Relaxed structures: Pd2Si

In Pd2Si, one Si atom in 9 (site 2 of 2) was replaced by Co or In. All runs used one cell of 27 atoms, in which the atoms and the lattice relaxed.

Pd2Si (P31m), relaxed in PBEsol:
{"group": "P31m", "cell": {"a": 6.457, "c": 3.458}, "sites": [["Pd", "3c", 0, 0.3935, 0.0004], ["Pd", "3c", 0, 0.7349, 0.5004], ["Si", "1a", 0, 0, 0.0003], ["Si", "2b", "1/3", "2/3", 0.4987]]}

Co substituting for Si (site 2 of 2) in Pd2Si (P31m), 1 in 9, spin-polarized, relaxed in PBEsol:
{"group": "R3", "cell": {"a": 11.335, "c": 10.101}, "sites": [["Co", "3a", 0, 0, 0.2091], ["Pd", "9b", 0.0642, 0.8768, 0.6627], ["Pd", "9b", 0.0692, 0.8842, 0.0181], ["Pd", "9b", 0.0785, 0.8463, 0.3253], ["Pd", "9b", 0.168, 0.407, 0.8439], ["Pd", "9b", 0.1775, 0.4293, 0.1481], ["Pd", "9b", 0.1834, 0.4242, 0.5097], ["Si", "3a", 0, 0, 0.4511], ["Si", "3a", 0, 0, 0.8447], ["Si", "9b", 0.0029, 0.6676, 0.8229], ["Si", "9b", 0.0031, 0.319, 0.6677]]}

Co substituting for Si (site 2 of 2) in Pd2Si (P31m), 1 in 9, spin-polarized, relaxed in r2SCAN:
{"group": "R3", "cell": {"a": 11.315, "c": 10.35}, "sites": [["Co", "3a", 0, 0, 0.2155], ["Pd", "9b", 0.0644, 0.8785, 0.6637], ["Pd", "9b", 0.0693, 0.8856, 0.0161], ["Pd", "9b", 0.0774, 0.8441, 0.3256], ["Pd", "9b", 0.1661, 0.4053, 0.8432], ["Pd", "9b", 0.1761, 0.4284, 0.1488], ["Pd", "9b", 0.1836, 0.4225, 0.509], ["Si", "3a", 0, 0, 0.4579], ["Si", "3a", 0, 0, 0.8446], ["Si", "9b", 0.0005, 0.672, 0.1534], ["Si", "9b", 0.0035, 0.3197, 0.6675]]}

In substituting for Si (site 2 of 2) in Pd2Si (P31m), 1 in 9, relaxed in PBEsol:
{"group": "R3", "cell": {"a": 11.348, "c": 10.303}, "sites": [["In", "3a", 0, 0, 0.5092], ["Pd", "9b", 0.0649, 0.8804, 0.0011], ["Pd", "9b", 0.0723, 0.8583, 0.3359], ["Pd", "9b", 0.0736, 0.8466, 0.6634], ["Pd", "9b", 0.1644, 0.4064, 0.1614], ["Pd", "9b", 0.1778, 0.4294, 0.4896], ["Pd", "9b", 0.1791, 0.4222, 0.8443], ["Si", "3a", 0, 0, 0.1871], ["Si", "3a", 0, 0, 0.8261], ["Si", "9b", 0.0005, 0.6679, 0.1651], ["Si", "9b", 0.013, 0.3398, 0.665]]}

In substituting for Si (site 2 of 2) in Pd2Si (P31m), 1 in 9, relaxed in r2SCAN:
{"group": "R3", "cell": {"a": 11.381, "c": 10.427}, "sites": [["In", "3a", 0, 0, 0.1764], ["Pd", "9b", 0.0651, 0.8816, 0.6685], ["Pd", "9b", 0.0722, 0.8573, 0.0025], ["Pd", "9b", 0.0731, 0.8441, 0.3292], ["Pd", "9b", 0.1634, 0.4061, 0.828], ["Pd", "9b", 0.1774, 0.43, 0.1559], ["Pd", "9b", 0.1791, 0.4218, 0.5113], ["Si", "3a", 0, 0, 0.4963], ["Si", "3a", 0, 0, 0.8546], ["Si", "9b", 0.0002, 0.6654, 0.4975], ["Si", "9b", 0.0136, 0.3401, 0.3315]]}

In substituting for Si (site 2 of 2) in Pd2Si (P31m), 1 in 9, relaxed in HSE06:
{"group": "R3", "cell": {"a": 11.387, "c": 10.341}, "sites": [["In", "3a", 0, 0, 0.1803], ["Pd", "9b", 0.0653, 0.8756, 0.6653], ["Pd", "9b", 0.0706, 0.8569, 0.0038], ["Pd", "9b", 0.0737, 0.843, 0.3291], ["Pd", "9b", 0.1633, 0.4064, 0.8298], ["Pd", "9b", 0.177, 0.4311, 0.1547], ["Pd", "9b", 0.1799, 0.4251, 0.5092], ["Si", "3a", 0, 0, 0.5009], ["Si", "3a", 0, 0, 0.855], ["Si", "9b", 0.0007, 0.6686, 0.8316], ["Si", "9b", 0.0131, 0.3413, 0.3311]]}
